Computed properties of SnPSe3 (C2/m)

This crystal was built from SnPS3 (C2/m) by replacing S by Se.

The geometry is from rev-vdW-DF2 (VASP, 520 eV cutoff) under symmetry constraints. Single-point runs followed with the hybrid HSE06@PBE (GPAW).

Computing times, on virtual CPUs of a shared server
Method | k-points | One run
rev-vdW-DF2 (VASP) | 6×6×5 | not given
HSE06@PBE (GPAW) | 3×3×3 | 2.7 min on 4 CPUs
One run is the wall time to compute the 10-atom cell from scratch, at fixed geometry with those k-points, plus any analysis of its bands, orbitals and charges, which differs between methods.

A machine-learned potential finds that this structure, once disturbed, distorts and gains at least 23 meV per atom. The HSE06@PBE k-mesh misses a band edge, which was reached by a step of 0.50 eV along the rev-vdW-DF2 bands. The formation energy's elemental references include orthorhombic P.

Band gap (eV): rev-vdW-DF2 gives 0.25, HSE06@PBE gives 0.78
Formation energy (eV/atom): rev-vdW-DF2 gives −0.201
Volume per atom (Å³): rev-vdW-DF2 gives 28.35

A sample of this composition has been made, with a cell that fits P21/c (Israel et al., 1998).

Monoclinic, C2/m (No. 12), with a = 6.886 Å, b = 12.168 Å, c = 7.128 Å, β = 108.3°
P 4i (0.053, 0, 0.168)
Se 4i (0.225, 0, 0.736), 8j (0.239, 0.1504, 0.274)
Sn 4g (0, 0.3323, 0)

Sn has 6 Se at 3.01 to 3.07 Å.